Relaxed structures: Au2S

In Au2S, every Au atom was replaced by Cu, Ag or In. Each began in the structure of Au2S, and the atoms and the lattice relaxed within its symmetry.

Cu2S (Pn-3m), unstable to distortion according to a learned potential, relaxed in PBE (VASP):
{"group": "Pn-3m", "origin": 2, "cell": {"a": 4.959}, "sites": [["Cu", "4c", 0, 0, 0.5], ["S", "2a", 0.25, 0.25, 0.25]]}

In2S (Pn-3m), unstable to distortion according to a learned potential, relaxed in PBE (VASP):
{"group": "Pn-3m", "origin": 2, "cell": {"a": 6.577}, "sites": [["In", "4c", 0, 0, 0.5], ["S", "2a", 0.25, 0.25, 0.25]]}
